Tetragonal SMoO6 from first principles

SMoO6 was built from WMoO6 (P4/n; itself made from WO3 by substitution) by replacing W by S.

How was it computed?
We optimised the atoms and lattice with plane-wave PBEsol in VASP, keeping the symmetry. For comparison we relaxed it with the machine-learned potential PET-MAD-S 1.6.

Computing times, on virtual CPUs of a shared server
Method | k-points | One run
PBEsol (VASP) | 6×6×4 | 2 min on 6 CPUs
PET-MAD-S 1.6 | n/a | under 1 s on 1 CPU
One run is the wall time to compute the 16-atom cell from scratch, at fixed geometry with those k-points, plus any analysis of its bands, orbitals and charges, which differs between methods.

A machine-learned potential finds that this structure, once disturbed, distorts and gains at least 317 meV per atom. The formation energy's elemental references include the S8 molecule.

What does the calculation predict?
Method | Band gap (eV) | Formation energy (eV/atom) | Volume per atom (Å³)
PBEsol | 1.33 | −1.358 | 12.33
PET-MAD-S 1.6 | n/a | n/a | 12.28

In PBEsol the gap is indirect; the valence edge is mainly O p; the conduction edge is mainly Mo d and O p.

What is known of its stability?
At 0 K, PET-MAD-S 1.6 finds it unstable, with imaginary vibration at the zone centre (down to 142i cm⁻¹).

Where are the atoms?
The crystal is tetragonal, P4/n (No. 85, origin choice 1), with a = 4.774 Å, c = 8.654 Å. Its sites are O 8g (0.227, 0.176, 0.275), 2c (0, 1/2, 0.048), 2c (1/2, 0, 0.493); Mo 2c (0, 1/2, 0.242); S 2c (1/2, 0, 0.325). Mo has 5 O at 1.67 to 1.91 Å; S has 5 O at 1.45 to 1.61 Å.